Relaxed structures: TaC

A uniaxial stress strained TaC along [111]. Positive strain is tensile. The atoms and the rest of the lattice relaxed, so that the only stress is the imposed one.

TaC (Fm-3m), -1.5% uniaxial strain along [111], relaxed in r2SCAN (our DFT code):
{"group": "R-3m", "cell": {"a": 3.169, "c": 7.613}, "sites": [["C", "3b", 0, 0, 0.5], ["Ta", "3a", 0, 0, 0]]}

TaC (Fm-3m), -1.5% uniaxial strain along [111], relaxed in N12 (VASP):
{"group": "R-3m", "cell": {"a": 3.132, "c": 7.523}, "sites": [["C", "3b", 0, 0, 0.5], ["Ta", "3a", 0, 0, 0]]}

TaC (Fm-3m), -1.5% uniaxial strain along [111], relaxed in LDA (our DFT code):
{"group": "R-3m", "cell": {"a": 3.135, "c": 7.53}, "sites": [["C", "3b", 0, 0, 0.5], ["Ta", "3a", 0, 0, 0]]}

TaC (Fm-3m), -1.5% uniaxial strain along [111], relaxed in LAK (VASP):
{"group": "R-3m", "cell": {"a": 3.191, "c": 7.667}, "sites": [["C", "3b", 0, 0, 0.5], ["Ta", "3a", 0, 0, 0]]}

TaC (Fm-3m), -1.5% uniaxial strain along [111], relaxed in HSE06 (our DFT code):
{"group": "R-3m", "cell": {"a": 3.159, "c": 7.591}, "sites": [["C", "3b", 0, 0, 0.5], ["Ta", "3a", 0, 0, 0]]}

TaC (Fm-3m), +1.5% uniaxial strain along [111], relaxed in r2SCAN (our DFT code):
{"group": "R-3m", "cell": {"a": 3.143, "c": 7.845}, "sites": [["C", "3b", 0, 0, 0.5], ["Ta", "3a", 0, 0, 0]]}

TaC (Fm-3m), +1.5% uniaxial strain along [111], relaxed in N12 (VASP):
{"group": "R-3m", "cell": {"a": 3.105, "c": 7.752}, "sites": [["C", "3b", 0, 0, 0.5], ["Ta", "3a", 0, 0, 0]]}

TaC (Fm-3m), +1.5% uniaxial strain along [111], relaxed in LDA (our DFT code):
{"group": "R-3m", "cell": {"a": 3.108, "c": 7.76}, "sites": [["C", "3b", 0, 0, 0.5], ["Ta", "3a", 0, 0, 0]]}

TaC (Fm-3m), +1.5% uniaxial strain along [111], relaxed in LAK (VASP):
{"group": "R-3m", "cell": {"a": 3.165, "c": 7.901}, "sites": [["C", "3b", 0, 0, 0.5], ["Ta", "3a", 0, 0, 0]]}

TaC (Fm-3m), +1.5% uniaxial strain along [111], relaxed in HSE06 (our DFT code):
{"group": "R-3m", "cell": {"a": 3.134, "c": 7.822}, "sites": [["C", "3b", 0, 0, 0.5], ["Ta", "3a", 0, 0, 0]]}

TaC (Fm-3m), +3% uniaxial strain along [111], relaxed in r2SCAN (our DFT code):
{"group": "R-3m", "cell": {"a": 3.131, "c": 7.961}, "sites": [["C", "3b", 0, 0, 0.5], ["Ta", "3a", 0, 0, 0]]}

TaC (Fm-3m), +3% uniaxial strain along [111], relaxed in PBEsol (VASP):
{"group": "R-3m", "cell": {"a": 3.117, "c": 7.928}, "sites": [["C", "3b", 0, 0, 0.5], ["Ta", "3a", 0, 0, 0]]}

TaC (Fm-3m), +3% uniaxial strain along [111], relaxed in N12 (VASP):
{"group": "R-3m", "cell": {"a": 3.093, "c": 7.867}, "sites": [["C", "3b", 0, 0, 0.5], ["Ta", "3a", 0, 0, 0]]}

TaC (Fm-3m), +3% uniaxial strain along [111], relaxed in LDA (our DFT code):
{"group": "R-3m", "cell": {"a": 3.096, "c": 7.874}, "sites": [["C", "3b", 0, 0, 0.5], ["Ta", "3a", 0, 0, 0]]}

TaC (Fm-3m), +3% uniaxial strain along [111], relaxed in LAK (VASP):
{"group": "R-3m", "cell": {"a": 3.153, "c": 8.017}, "sites": [["C", "3b", 0, 0, 0.5], ["Ta", "3a", 0, 0, 0]]}

TaC (Fm-3m), +3% uniaxial strain along [111], relaxed in HSE06 (our DFT code):
{"group": "R-3m", "cell": {"a": 3.123, "c": 7.938}, "sites": [["C", "3b", 0, 0, 0.5], ["Ta", "3a", 0, 0, 0]]}

TaC (Fm-3m), +3% uniaxial strain along [111], relaxed in optB88-vdW (CP2K):
{"group": "R-3m", "cell": {"a": 3.136, "c": 7.973}, "sites": [["C", "3b", 0, 0, 0.5], ["Ta", "3a", 0, 0, 0]]}

TaC (Fm-3m), +3% uniaxial strain along [111], other dimensions held, relaxed in r2SCAN (our DFT code):
{"group": "R-3m", "cell": {"a": 3.155, "c": 7.961}, "sites": [["C", "3b", 0, 0, 0.5], ["Ta", "3a", 0, 0, 0]]}

TaC (Fm-3m), +3% uniaxial strain along [111], other dimensions held, relaxed in PBEsol (VASP):
{"group": "R-3m", "cell": {"a": 3.142, "c": 7.928}, "sites": [["C", "3b", 0, 0, 0.5], ["Ta", "3a", 0, 0, 0]]}

TaC (Fm-3m), +3% uniaxial strain along [111], other dimensions held, relaxed in N12 (VASP):
{"group": "R-3m", "cell": {"a": 3.118, "c": 7.867}, "sites": [["C", "3b", 0, 0, 0.5], ["Ta", "3a", 0, 0, 0]]}

TaC (Fm-3m), +3% uniaxial strain along [111], other dimensions held, relaxed in LDA (our DFT code):
{"group": "R-3m", "cell": {"a": 3.121, "c": 7.874}, "sites": [["C", "3b", 0, 0, 0.5], ["Ta", "3a", 0, 0, 0]]}

TaC (Fm-3m), +3% uniaxial strain along [111], other dimensions held, relaxed in LAK (VASP):
{"group": "R-3m", "cell": {"a": 3.178, "c": 8.017}, "sites": [["C", "3b", 0, 0, 0.5], ["Ta", "3a", 0, 0, 0]]}

TaC (Fm-3m), +3% uniaxial strain along [111], other dimensions held, relaxed in HSE06 (our DFT code):
{"group": "R-3m", "cell": {"a": 3.146, "c": 7.938}, "sites": [["C", "3b", 0, 0, 0.5], ["Ta", "3a", 0, 0, 0]]}
